Relaxed structures: GeS

One point defect at a time was put into GeS: Ge-on-S antisite (4-fold site); Ge vacancy (4-fold site); H interstitial. The perfect cell has 24 atoms. Its lattice was held, and the atoms relaxed.

GeS (Amm2), relaxed in LDA (CP2K):
{"group": "Amm2", "cell": {"a": 3.562, "b": 8.625, "c": 7.612}, "sites": [["Ge", "2a", 0, 0, 0.9955], ["Ge", "4e", 0.5, 0.2071, 0.7399], ["S", "2b", 0.5, 0, 0.2102], ["S", "4d", 0, 0.199, 0.5353]]}

A neutral Ge-on-S antisite (4-fold site) in GeS (Amm2), 24-atom cell, relaxed in r2SCAN+rVV10 (our DFT code):
{"group": "Imm2", "cell": {"a": 8.841, "b": 14.329, "c": 8.109}, "sites": [["Ge", "2a", 0, 0, 0.2052], ["Ge", "4c", 0.2117, 0, 0.7297], ["Ge", "4c", 0.214, 0.5, 0.7321], ["Ge", "4d", 0, 0.1347, 0.012], ["Ge", "4d", 0, 0.3766, 0.9957], ["Ge", "8e", 0.2082, 0.2491, 0.7339], ["S", "2b", 0, 0.5, 0.2016], ["S", "4d", 0, 0.2555, 0.2093], ["S", "8e", 0.1997, 0.3734, 0.5426], ["S", "8e", 0.201, 0.1253, 0.5386]]}

A neutral Ge-on-S antisite (4-fold site) in GeS (Amm2), 24-atom cell, relaxed in rVV10 (our DFT code):
{"group": "Imm2", "cell": {"a": 9.064, "b": 14.634, "c": 8.275}, "sites": [["Ge", "2a", 0, 0, 0.7879], ["Ge", "4c", 0.2099, 0.5, 0.2726], ["Ge", "4c", 0.2111, 0, 0.2717], ["Ge", "4d", 0, 0.1356, 0.9829], ["Ge", "4d", 0, 0.3764, 0.9968], ["Ge", "8e", 0.2067, 0.2489, 0.2689], ["S", "2b", 0, 0.5, 0.7923], ["S", "4d", 0, 0.2558, 0.7853], ["S", "8e", 0.1993, 0.373, 0.4614], ["S", "8e", 0.1999, 0.1246, 0.4639]]}

A neutral Ge-on-S antisite (4-fold site) in GeS (Amm2), 24-atom cell, relaxed in LDA (CP2K):
{"group": "Imm2", "cell": {"a": 8.625, "b": 14.248, "c": 7.612}, "sites": [["Ge", "2a", 0, 0, 0.7862], ["Ge", "4c", 0.2078, 0, 0.2598], ["Ge", "4c", 0.2079, 0.5, 0.2641], ["Ge", "4d", 0, 0.1342, 0.9947], ["Ge", "4d", 0, 0.3774, 0.0118], ["Ge", "8e", 0.2033, 0.249, 0.258], ["S", "2b", 0, 0.5, 0.7953], ["S", "4d", 0, 0.2551, 0.7888], ["S", "8e", 0.1954, 0.3736, 0.465], ["S", "8e", 0.1967, 0.1252, 0.4659]]}

A neutral Ge vacancy (4-fold site) in GeS (Amm2), 24-atom cell, relaxed in r2SCAN+rVV10 (our DFT code):
{"group": "Imm2", "cell": {"a": 8.841, "b": 14.329, "c": 8.109}, "sites": [["Ge", "2a", 0, 0, 0.9818], ["Ge", "4d", 0, 0.2597, 0.0084], ["Ge", "8e", 0.2216, 0.3736, 0.7357], ["Ge", "8e", 0.2293, 0.1191, 0.7229], ["S", "4c", 0.201, 0.5, 0.5442], ["S", "4c", 0.2102, 0, 0.5321], ["S", "4d", 0, 0.1209, 0.1904], ["S", "4d", 0, 0.3586, 0.2367], ["S", "8e", 0.2017, 0.2466, 0.544]]}

A neutral Ge vacancy (4-fold site) in GeS (Amm2), 24-atom cell, relaxed in rVV10 (our DFT code):
{"group": "Imm2", "cell": {"a": 9.064, "b": 14.634, "c": 8.275}, "sites": [["Ge", "2b", 0, 0.5, 0.0144], ["Ge", "4d", 0, 0.2402, 0.9874], ["Ge", "8e", 0.2211, 0.1261, 0.2658], ["Ge", "8e", 0.2309, 0.381, 0.2788], ["S", "4c", 0.1995, 0, 0.4575], ["S", "4c", 0.2103, 0.5, 0.4697], ["S", "4d", 0, 0.1419, 0.7588], ["S", "4d", 0, 0.3792, 0.8073], ["S", "8e", 0.2004, 0.2533, 0.4574]]}

A neutral Ge vacancy (4-fold site) in GeS (Amm2), 24-atom cell, relaxed in LDA (CP2K):
{"group": "Imm2", "cell": {"a": 8.625, "b": 14.248, "c": 7.612}, "sites": [["Ge", "2a", 0, 0, 0.0228], ["Ge", "4d", 0, 0.258, 0.9993], ["Ge", "8e", 0.2167, 0.3727, 0.2559], ["Ge", "8e", 0.2246, 0.1185, 0.2696], ["S", "4c", 0.1974, 0.5, 0.4613], ["S", "4c", 0.2006, 0, 0.4735], ["S", "4d", 0, 0.1217, 0.8041], ["S", "4d", 0, 0.3614, 0.7656], ["S", "8e", 0.1984, 0.2449, 0.4629]]}

A neutral H interstitial in GeS (Amm2), 24-atom cell, relaxed in r2SCAN+rVV10 (our DFT code):
25
Lattice="0 0 -8.1087 0 -8.8408 0 -7.1644 -4.4204 4.0544" pbc="T T T"
Ge -1.928 -7.003 -5.979
Ge -1.933 -1.829 -6.002
S -1.821 -4.457 -5.693
S -0.05 -1.754 -4.471
S -3.659 -7.113 -4.378
S -0.05 -7.148 -4.354
S -3.634 -10.661 -4.337
H -0.05 -8.518 -4.25
Ge -3.641 -4.437 -4.084
Ge -0.05 -4.113 -3.996
Ge -5.337 -11.423 -1.924
Ge -5.332 -6.249 -1.947
Ge -1.832 -6.232 -1.828
Ge -1.799 -2.614 -1.813
S -1.83 -8.86 -1.694
S -5.444 -8.877 -1.638
S -3.631 -6.24 -0.283
S -0.05 -6.212 -0.272
S -3.606 -2.693 -0.324
S -0.05 -2.655 -0.222
Ge -3.624 -8.858 -0.03
Ge -0.05 -8.835 -0.024
Ge -5.433 -10.653 2.226
Ge -5.466 -7.035 2.242
S -5.435 -4.44 2.36

A neutral H interstitial in GeS (Amm2), 24-atom cell, relaxed in rVV10 (our DFT code):
25
Lattice="0 0 -8.275 0 -9.0636 0 -7.3172 -4.5318 4.1375" pbc="T T T"
Ge -1.98 -7.187 -6.078
Ge -1.969 -1.862 -6.101
S -1.856 -4.573 -5.855
S -0.051 -1.806 -4.526
S -3.717 -10.926 -4.416
S -3.74 -7.305 -4.445
S -0.051 -7.34 -4.412
H -0.051 -8.712 -4.284
Ge -3.712 -4.536 -4.208
Ge -0.051 -4.239 -4.153
Ge -5.451 -6.394 -1.963
Ge -5.44 -11.718 -1.94
Ge -1.864 -6.393 -1.859
S -1.877 -9.082 -1.756
Ge -1.843 -2.679 -1.836
S -5.564 -9.104 -1.717
S -3.703 -6.394 -0.278
S -0.051 -6.358 -0.269
S -3.68 -2.773 -0.307
S -0.051 -2.719 -0.218
Ge -3.708 -9.068 -0.07
Ge -0.051 -9.061 -0.063
Ge -5.556 -10.925 2.278
Ge -5.577 -7.21 2.301
S -5.543 -4.55 2.381

A neutral H interstitial in GeS (Amm2), 24-atom cell, relaxed in LDA (CP2K):
25
Lattice="0 0 -7.6119 0 -8.6246 0 -7.124 -4.3123 3.806" pbc="T T T"
Ge -1.902 -6.858 -5.667
Ge -1.896 -1.741 -5.693
S -1.803 -4.342 -5.368
S -3.626 -6.956 -4.05
S -0.05 -6.988 -4.054
S -0.05 -1.689 -4.13
S -3.612 -10.364 -4.041
H -0.05 -8.406 -3.952
Ge -3.605 -4.315 -3.787
Ge -0.05 -4.083 -3.692
Ge -5.322 -11.17 -1.861
Ge -5.328 -6.053 -1.887
Ge -1.825 -6.039 -1.786
Ge -1.817 -2.567 -1.755
S -5.421 -8.654 -1.562
S -1.823 -8.641 -1.62
S -3.612 -6.052 -0.235
S -0.05 -6.041 -0.217
S -3.598 -2.643 -0.244
S -0.05 -2.615 -0.18
Ge -3.619 -8.627 0.019
Ge -0.05 -8.62 0.021
Ge -5.399 -10.352 2.02
Ge -5.407 -6.879 2.051
S -5.401 -4.329 2.186
